Computed properties of Ba2CaCl6 (I4/mmm)

The starting structure is that of Ba2ZnF6 (I4/mmm), with F replaced by Cl and Zn replaced by Ca.

Structure relaxed by PBE in our DFT code. Also run on that structure: the hybrid HSE06@PBE (GPAW) and r2SCAN (VASP). Relaxed separately: the machine-learned potential PET-MAD-S 1.6.

Computing times, on virtual CPUs of a shared Intel Xeon (Granite Rapids) server
Method | k-points | One run
PBE (our DFT code) | 5×5×5 | 22 s on 1 CPU
r2SCAN (VASP) | 5×5×5 | not given
HSE06@PBE (GPAW) | 3×3×3 | not given
PET-MAD-S 1.6 | n/a | under 1 s on 1 CPU
One run is the wall time to compute the 9-atom cell from scratch, at fixed geometry with those k-points, plus any analysis of its bands, orbitals and charges, which differs between methods.

A machine-learned potential finds that this structure, once disturbed, distorts and gains at least 100 meV per atom. The HSE06@PBE k-mesh misses a band edge, which was reached by a step of 0.08 eV along the PBE bands.

The crystal is tetragonal, I4/mmm (No. 139), with a = 5.259 Å, c = 20.037 Å. Its sites are Cl 4e (0, 0, 0.3663), 4c (0, 1/2, 0), 4d (0, 1/2, 1/4); Ca 2b (0, 0, 1/2); Ba 4e (0, 0, 0.1636). Ba has 4 Cl at 3.15 Å; Ca has 6 Cl at 2.63 to 2.68 Å.

Band gap (eV): PBE gives 4.68, HSE06@PBE gives 5.91, r2SCAN gives 5.34
Formation energy (eV/atom): PBE gives −2.434, PET-MAD-S 1.6 gives −2.768
Volume per atom (Å³): PBE gives 30.78, PET-MAD-S 1.6 gives 29.78
Harmonic-mean electron mass (m_e): PBE gives 0.444
Harmonic-mean hole mass (m_e): PBE gives 2.10
Highest TO phonon at Γ (cm⁻¹): PBE gives 317, PET-MAD-S 1.6 gives 346

In PBE the gap is indirect; the valence edge is mainly Cl p; the conduction edge is mainly Cl s and Ba s.

At 0 K, PBE finds it unstable, with imaginary vibration at the zone centre (down to 42i cm⁻¹).